Computed properties of CdSc2SeTe3 (P1)

This crystal was modelled from HgAl2SeTe3 (P1) by replacing Al by Sc, then replacing Hg by Cd.

The geometry is from r2SCAN (our DFT code, 500 eV cutoff). Values from the hybrid HSE06 (VASP) and PBEsol (our DFT code) follow a separate relaxation.

Computing times, on virtual CPUs of a shared AMD EPYC server
Method | k-points | One run
r2SCAN (our DFT code) | 5×5×4 | 1.9 min on 1 CPU
PBEsol (our DFT code) | 5×5×4 | 66 s on 1 CPU
r2SCAN+D3(BJ)-ATM+SOC (our DFT code) | 5×5×4 | 2.3 min on 2 CPUs
HSE06 (VASP) | 3×3×2 | not given
revM06 (VASP) | 3×3×2 | not given
One run is the wall time to compute the 7-atom cell from scratch, at fixed geometry with those k-points, plus any analysis of its bands, orbitals and charges, which differs between methods. Semilocal runs correct the energies, forces and stresses of HSE06 (VASP) and revM06 (VASP) for a coarse k-mesh, and a single run's time leaves them out.

Spin-orbit coupling is left out of the properties listed below, though the crystal holds Te. The HSE06 k-mesh is coarse, which can put its gap about 0.05 eV off.

Property | r2SCAN | HSE06 | PBEsol
Band gap (eV) | 1.75 | 2.26 | 1.41
Formation energy (eV/atom) | −1.085 | −1.077 | −0.824
Volume per atom (Å³) | 35.56 | 35.73 | 33.40
Mean static permittivity | 9.9 | n/a | 11.3
Bulk modulus (GPa) | n/a | n/a | 20
Harmonic-mean electron mass (m_e) | n/a | n/a | 0.900

In r2SCAN the gap is indirect; the valence edge is mainly Te p; the conduction edge is mainly Sc d. revM06 typically makes a semiconductor's gap 1.3 eV too wide. The hybrid revM06 in the program VASP disagrees on the band gap, giving 3.67 eV. VdW-DF2 in the program VASP disagrees on the harmonic-mean electron mass, giving 0.567 m_e.

At 0 K, r2SCAN finds no imaginary vibration at the zone centre.

data_CdSc2SeTe3
_symmetry_space_group_name_H-M 'P1'
_symmetry_Int_Tables_number 1
_cell_length_a 6.252
_cell_length_b 6.346
_cell_length_c 7.674
_cell_angle_alpha 114.23
_cell_angle_beta 113.49
_cell_angle_gamma 90.72
loop_
_atom_site_label
_atom_site_fract_x
_atom_site_fract_y
_atom_site_fract_z
Sc1 0.2371 0.7661 0.5076
Sc2 0.4757 0.4804 0.985
Se1 0.1252 0.1219 0.7459
Te1 0.858 0.374 0.2602
Te2 0.3978 0.8886 0.2631
Te3 0.6134 0.599 0.7253
Cd1 0.9983 0.9994 0.996